Crystal record: CoAlRuCu (I4/mmm)

CoAlRuCu was modelled from CoPt2Cu (P4/mmm) by replacing Pt by Ni, then replacing Ni by Ru, then replacing 50% of the Ru by Al in an ordered pattern.

The geometry is from r2SCAN (our DFT code, 500 eV cutoff) under symmetry constraints. Single-point runs followed with PBEsol+SOC (VASP). Values from the hybrid HSE06 (our DFT code) and PBEsol (our DFT code) follow a separate relaxation.

Computing times, on virtual CPUs of a shared AMD EPYC server
Method | k-points | One run
r2SCAN (our DFT code) | 10×10×10 | 2.4 min on 1 CPU
PBEsol (our DFT code) | 10×10×10 | 96 s on 1 CPU
PBEsol+SOC (VASP) | 10×10×10 | not given
v2-sregTM (VASP) | 10×10×10 | not given
r2SCAN+rVV10 (our DFT code) | 10×10×10 | 71 s on 1 CPU
HSE06 (our DFT code) | 8×8×8 | 46 s on 16 CPUs
HISS (our DFT code) | 8×8×8 | 89 s on 16 CPUs
PBEsol+DMFT (w2dynamics) | 10×10×10 | not given
One run is the wall time to compute the 8-atom cell from scratch, at fixed geometry with those k-points, plus any analysis of its bands, orbitals and charges, which differs between methods. DMFT's k-points and times are for primitive cells, which can have fewer atoms, and one run covers its bands and all the iterations of its loop.

r2SCAN tends to overstate a metal's moments. HSE06 tends to make a metal's bands too wide and its moments too large, so a GGA is often nearer to measurement. The density of states is a broadened average over interpolated bands, and can be 20% or more from the value at the Fermi level itself. Bulk CoAlRuCu was computed with parallel spins. At its relaxed geometry under PBEsol, the lower of two antiparallel starts ends within 15 meV per magnetic atom, so the true order is left open. That test may not hold for r2SCAN, which finds much larger moments.

The crystal is tetragonal (I4/mmm). Its primitive cell in extended XYZ format, in Å:
8
Lattice="-2.558 2.558 0 -2.558 -2.558 0 2.558 0 7.6518" pbc="T T T"
Co 0 0 0
Co -2.558 0 0
Cu 0 0 3.826
Cu -2.558 0 3.826
Al -1.279 -1.279 1.907
Al -1.279 -1.279 5.745
Ru -1.279 1.279 1.867
Ru -1.279 1.279 5.785

At 0 K, r2SCAN finds no imaginary vibration at the zone centre.

Property | r2SCAN | HSE06 | PBEsol | PBEsol+SOC
Formation energy (eV/atom) | −0.174 | −0.278 | −0.146 | n/a
Spin moment per atom (μB) | 0.61 | 0.71 | 0.39 | 0.43
Volume per atom (Å³) | 12.52 | 12.81 | 12.19 | n/a
Bulk modulus (GPa) | n/a | n/a | 195 | n/a
Density of states within 0.4 eV of E_F (states/eV per atom) | 0.61 | 0.34 | 0.95 | 0.97
Shear modulus (GPa) | n/a | n/a | 69 | n/a

It has no band gap in r2SCAN, and the states at the Fermi level are mainly Ru d and Co d. It has none in HSE06 or HISS either. Dynamical mean-field theory (PBEsol+DMFT in w2dynamics; U = 7.3 eV and J = 0.88 eV on Co d; U = 4.7 eV and J = 0.62 eV on Ru d) describes the paramagnet at 600 K. Such results depend on U and J. The paramagnet is a Fermi liquid. It has a mass enhancement of 1.8 and unscreened d moments of up to 0.7 μB.